Computed properties of GeSnSTe (I-4m2)

GeSnSTe was built from PbSnSTe (I-4m2; itself made from PbS by substitution) by replacing Pb by Ge.

Method
Structure relaxed by r2SCAN in the program VASP. Relaxed separately: PBEsol (GPAW) and the machine-learned potential PET-OMat-S.

Computing times, on virtual CPUs of a shared Intel Xeon server
Method | k-points | One run
r2SCAN (VASP) | 8×8×8 | not given
PBEsol (GPAW) | 8×8×8 | 3 min on 4 CPUs
PET-OMat-S | n/a | under 1 s on 1 CPU
One run is the wall time to compute the 8-atom cell from scratch, at fixed geometry with those k-points, plus any analysis of its bands, orbitals and charges, which differs between methods.

A machine-learned potential finds that this structure, once disturbed, distorts and gains at least 67 meV per atom. The formation energy's elemental references include the S8 molecule. Optical values are for the mean permittivity over polarisations, from direct transitions, broadened by 0.1 eV or more, and lack excitons, local fields and phonons. They have a k-mesh of their own (12×12×12), which can leave them a few per cent off. Free electrons have Gaussian fillings of 0.2 eV here, and an assumed damping of 0.1 eV. In tests on known metals, the reflectance of orange or red light was typically 5 points off, but up to 30 in coloured ones such as copper and gold. In tests on known crystals, the index and extinction at 193 nm were typically 0.1 off, and at times 0.6.

Structure
The crystal is tetragonal (I-4m2). Its primitive cell in JSON:
{"lattice_angstrom": [[-2.9808, 2.9808, 5.8666], [2.9808, -2.9808, 5.8666], [2.9808, 2.9808, -5.8666]], "species": ["S", "S", "Sn", "Sn", "Te", "Te", "Ge", "Ge"], "fractional": [[0.0, 0.0, 0.0], [0.75, 0.25, 0.5], [0.5158, 0.0158, 0.5], [0.9842, 0.4842, 0.5], [0.5, 0.5, 0.0], [0.25, 0.75, 0.5], [0.7654, 0.7654, 0.0], [0.2346, 0.2346, 0.0]]}

Stability
At 0 K, PET-OMat-S finds it unstable, with imaginary vibration at the zone centre (down to 150i cm⁻¹).

Properties
Property | r2SCAN | PBEsol | PET-OMat-S
Formation energy (eV/atom) | −0.100 | −0.184 | −0.164
Volume per atom (Å³) | 26.06 | 25.05 | 26.56
Reflectance at 589 nm (%) | 68.1 | 71.8 | n/a
Refractive index at 589 nm | 4.37 | 3.59 | n/a
Extinction coefficient at 193 nm | 1.47 | 1.84 | n/a

It has no band gap in r2SCAN.